Relaxed structures: SrLaSi4

Films of SrLaSi4 with (100) faces were cut to different thicknesses. Each has the bulk's composition, and bare surfaces. The in-plane lattice was held at the bulk's, and all atoms relaxed.

The (100) surface of SrLaSi4 (I-4m2), 4.4 Å film, relaxed in r2SCAN:
12
Lattice="13.5886 0 0 0 4.4487 0 0 0 15.1854" pbc="T T F"
Sr 6.505 2.224 6.03
La 10.512 0 6.476
Si 4.436 0 6.573
Si 12.553 2.224 6.611
Si 2.217 0 7.286
Si 1.145 2.224 7.335
Si 7.94 0 7.851
Si 9.011 2.224 7.9
Si 5.759 0 8.574
Si 11.231 2.224 8.612
La 3.718 2.224 8.71
Sr 13.299 0 9.156

The (100) surface of SrLaSi4 (I-4m2), 4.4 Å film, relaxed in PBEsol:
12
Lattice="13.5627 0 0 0 4.3704 0 0 0 15.1854" pbc="T T F"
Sr 6.508 2.185 6.058
La 10.471 0 6.488
Si 4.447 0 6.575
Si 12.517 2.185 6.589
Si 2.221 0 7.286
Si 1.134 2.185 7.326
Si 7.915 0 7.859
Si 9.002 2.185 7.899
Si 5.735 0 8.596
Si 11.228 2.185 8.61
La 3.69 2.185 8.697
Sr 13.289 0 9.128

The (100) surface of SrLaSi4 (I-4m2), 6.6 Å film, relaxed in r2SCAN:
18
Lattice="13.5886 0 0 0 4.4487 0 0 0 17.3708" pbc="T T F"
Si 2.234 0 6.508
Si 4.551 0 6.521
Si 1.156 2.224 6.469
Sr 6.684 2.224 6.486
Si 12.399 2.224 6.478
La 10.349 0 6.713
Sr 0.009 0 8.685
Si 5.581 0 8.685
Si 7.925 0 8.685
La 3.399 2.224 8.685
Si 9.068 2.224 8.685
Si 11.377 2.224 8.685
La 10.349 0 10.658
Si 4.551 0 10.85
Si 2.234 0 10.863
Si 1.156 2.224 10.902
Sr 6.684 2.224 10.884
Si 12.399 2.224 10.893

The (100) surface of SrLaSi4 (I-4m2), 6.6 Å film, relaxed in PBEsol:
18
Lattice="13.5627 0 0 0 4.3704 0 0 0 17.3708" pbc="T T F"
Si 4.551 0 6.531
Si 1.151 2.185 6.506
Sr 6.693 2.185 6.509
Si 12.369 2.185 6.484
Si 2.233 0 6.58
La 10.302 0 6.741
Si 5.569 0 8.685
Si 7.913 0 8.685
Sr 13.555 0 8.685
La 3.401 2.185 8.685
Si 9.054 2.185 8.685
Si 11.363 2.185 8.685
La 10.302 0 10.63
Si 2.233 0 10.791
Si 4.551 0 10.84
Si 1.151 2.185 10.865
Sr 6.693 2.185 10.861
Si 12.369 2.185 10.887

The (100) surface of SrLaSi4 (I-4m2), 8.7 Å film, relaxed in r2SCAN:
24
Lattice="13.5886 0 0 0 4.4487 0 0 0 19.5562" pbc="T T F"
Sr 6.652 2.224 6.418
Si 2.219 0 6.549
Si 4.519 0 6.538
Si 1.17 2.224 6.531
Si 12.434 2.224 6.558
La 10.393 0 6.662
Si 7.953 0 8.532
Si 9.048 2.224 8.532
Si 5.614 0 8.667
Si 11.339 2.224 8.722
Sr 0.017 0 8.762
La 3.38 2.224 8.753
Si 4.544 0 10.834
La 10.175 0 10.803
Sr 6.811 2.224 10.795
Si 12.409 2.224 10.889
Si 2.254 0 11.024
Si 1.158 2.224 11.024
La 3.598 2.224 12.894
Si 5.64 0 12.998
Si 7.964 0 13.026
Si 9.013 2.224 13.008
Si 11.313 2.224 13.018
Sr 13.447 0 13.138

The (100) surface of SrLaSi4 (I-4m2), 8.7 Å film, relaxed in PBEsol:
24
Lattice="13.5627 0 0 0 4.3704 0 0 0 19.5562" pbc="T T F"
Sr 6.655 2.185 6.48
Si 2.221 0 6.622
Si 4.522 0 6.552
Si 1.167 2.185 6.581
Si 12.403 2.185 6.569
La 10.353 0 6.716
Si 7.935 0 8.559
Si 9.031 2.185 8.562
Si 5.596 0 8.678
Si 11.324 2.185 8.727
Sr 0.011 0 8.777
La 3.376 2.185 8.78
Si 4.542 0 10.83
La 10.157 0 10.776
Sr 6.793 2.185 10.78
Si 12.378 2.185 10.878
Si 2.25 0 10.995
Si 1.154 2.185 10.997
La 3.572 2.185 12.84
Si 9.002 2.185 12.934
Si 5.622 0 12.988
Si 7.948 0 12.975
Si 11.303 2.185 13.004
Sr 13.437 0 13.076
